Relaxed structures: HfZrCS

In HfZrCS, every S atom was replaced by Se or Te. Each began in the structure of HfZrCS, and the atoms and the lattice relaxed within its symmetry.

HfZrCS (P-6m2), relaxed in LDA (GPAW):
{"group": "P-6m2", "cell": {"a": 3.342, "c": 11.935}, "sites": [["C", "2i", "2/3", "1/3", 0.254], ["Hf", "2g", 0, 0, 0.3517], ["S", "1a", 0, 0, 0], ["S", "1d", "1/3", "2/3", 0.5], ["Zr", "2h", "1/3", "2/3", 0.1497]]}

HfZrCS (P-6m2), relaxed in MS-B86bl (VASP):
{"group": "P-6m2", "cell": {"a": 3.396, "c": 12.122}, "sites": [["C", "2i", "2/3", "1/3", 0.2557], ["Hf", "2g", 0, 0, 0.3509], ["S", "1a", 0, 0, 0], ["S", "1d", "1/3", "2/3", 0.5], ["Zr", "2h", "1/3", "2/3", 0.1512]]}

HfZrCS (P-6m2), relaxed in rSCAN (VASP):
{"group": "P-6m2", "cell": {"a": 3.395, "c": 12.085}, "sites": [["C", "2i", "2/3", "1/3", 0.2559], ["Hf", "2g", 0, 0, 0.3509], ["S", "1a", 0, 0, 0], ["S", "1d", "1/3", "2/3", 0.5], ["Zr", "2h", "1/3", "2/3", 0.151]]}

HfZrCSe (P-6m2), relaxed in LDA (GPAW):
{"group": "P-6m2", "cell": {"a": 3.392, "c": 12.328}, "sites": [["C", "2i", "2/3", "1/3", 0.254], ["Hf", "2g", 0, 0, 0.3466], ["Se", "1a", 0, 0, 0], ["Se", "1d", "1/3", "2/3", 0.5], ["Zr", "2h", "1/3", "2/3", 0.1547]]}

HfZrCSe (P-6m2), relaxed in rSCAN (VASP):
{"group": "P-6m2", "cell": {"a": 3.45, "c": 12.479}, "sites": [["C", "2i", "2/3", "1/3", 0.2558], ["Hf", "2g", 0, 0, 0.3459], ["Se", "1a", 0, 0, 0], ["Se", "1d", "1/3", "2/3", 0.5], ["Zr", "2h", "1/3", "2/3", 0.1559]]}

HfZrCTe (P-6m2), relaxed in PBEsol (our DFT code):
{"group": "P-6m2", "cell": {"a": 3.495, "c": 13.118}, "sites": [["C", "2i", "2/3", "1/3", 0.2544], ["Hf", "2g", 0, 0, 0.3392], ["Te", "1a", 0, 0, 0], ["Te", "1d", "1/3", "2/3", 0.5], ["Zr", "2h", "1/3", "2/3", 0.1622]]}

HfZrCTe (P-6m2), relaxed in LDA (GPAW):
{"group": "P-6m2", "cell": {"a": 3.467, "c": 13.0}, "sites": [["C", "2i", "2/3", "1/3", 0.254], ["Hf", "2g", 0, 0, 0.3394], ["Te", "1a", 0, 0, 0], ["Te", "1d", "1/3", "2/3", 0.5], ["Zr", "2h", "1/3", "2/3", 0.162]]}

HfZrCTe (P-6m2), relaxed in MS-B86bl (VASP):
{"group": "P-6m2", "cell": {"a": 3.517, "c": 13.195}, "sites": [["C", "2i", "2/3", "1/3", 0.2554], ["Hf", "2g", 0, 0, 0.3394], ["Te", "1a", 0, 0, 0], ["Te", "1d", "1/3", "2/3", 0.5], ["Zr", "2h", "1/3", "2/3", 0.1626]]}

HfZrCTe (P-6m2), relaxed in rSCAN (VASP):
{"group": "P-6m2", "cell": {"a": 3.534, "c": 13.168}, "sites": [["C", "2i", "2/3", "1/3", 0.2557], ["Hf", "2g", 0, 0, 0.3389], ["Te", "1a", 0, 0, 0], ["Te", "1d", "1/3", "2/3", 0.5], ["Zr", "2h", "1/3", "2/3", 0.1629]]}

HfZrCTe (P-6m2), relaxed in HSE06 (our DFT code):
{"group": "P-6m2", "cell": {"a": 3.524, "c": 13.154}, "sites": [["C", "2i", "2/3", "1/3", 0.254], ["Hf", "2g", 0, 0, 0.3387], ["Te", "1a", 0, 0, 0], ["Te", "1d", "1/3", "2/3", 0.5], ["Zr", "2h", "1/3", "2/3", 0.162]]}

HfZrCSe (P-6m2), held on the lattice of HfZrCS, relaxed in r2SCAN (our DFT code):
{"group": "P-6m2", "cell": {"a": 3.404, "c": 12.112}, "sites": [["C", "2i", "2/3", "1/3", 0.255], ["Hf", "2g", 0, 0, 0.3473], ["Se", "1a", 0, 0, 0], ["Se", "1d", "1/3", "2/3", 0.5], ["Zr", "2h", "1/3", "2/3", 0.1544]]}

HfZrCSe (P-6m2), held on the lattice of HfZrCS, relaxed in PBEsol (our DFT code):
{"group": "P-6m2", "cell": {"a": 3.366, "c": 12.033}, "sites": [["C", "2i", "2/3", "1/3", 0.2543], ["Hf", "2g", 0, 0, 0.3479], ["Se", "1a", 0, 0, 0], ["Se", "1d", "1/3", "2/3", 0.5], ["Zr", "2h", "1/3", "2/3", 0.1536]]}

HfZrCSe (P-6m2), held on the lattice of HfZrCS, relaxed in LDA (GPAW):
{"group": "P-6m2", "cell": {"a": 3.342, "c": 11.935}, "sites": [["C", "2i", "2/3", "1/3", 0.2537], ["Hf", "2g", 0, 0, 0.3479], ["Se", "1a", 0, 0, 0], ["Se", "1d", "1/3", "2/3", 0.5], ["Zr", "2h", "1/3", "2/3", 0.1535]]}

HfZrCSe (P-6m2), held on the lattice of HfZrCS, relaxed in rSCAN (VASP):
{"group": "P-6m2", "cell": {"a": 3.395, "c": 12.085}, "sites": [["C", "2i", "2/3", "1/3", 0.2555], ["Hf", "2g", 0, 0, 0.3475], ["Se", "1a", 0, 0, 0], ["Se", "1d", "1/3", "2/3", 0.5], ["Zr", "2h", "1/3", "2/3", 0.1545]]}

HfZrCSe (P-6m2), held on the lattice of HfZrCS, relaxed in HSE06 (our DFT code):
{"group": "P-6m2", "cell": {"a": 3.389, "c": 12.088}, "sites": [["C", "2i", "2/3", "1/3", 0.2539], ["Hf", "2g", 0, 0, 0.3472], ["Se", "1a", 0, 0, 0], ["Se", "1d", "1/3", "2/3", 0.5], ["Zr", "2h", "1/3", "2/3", 0.1538]]}
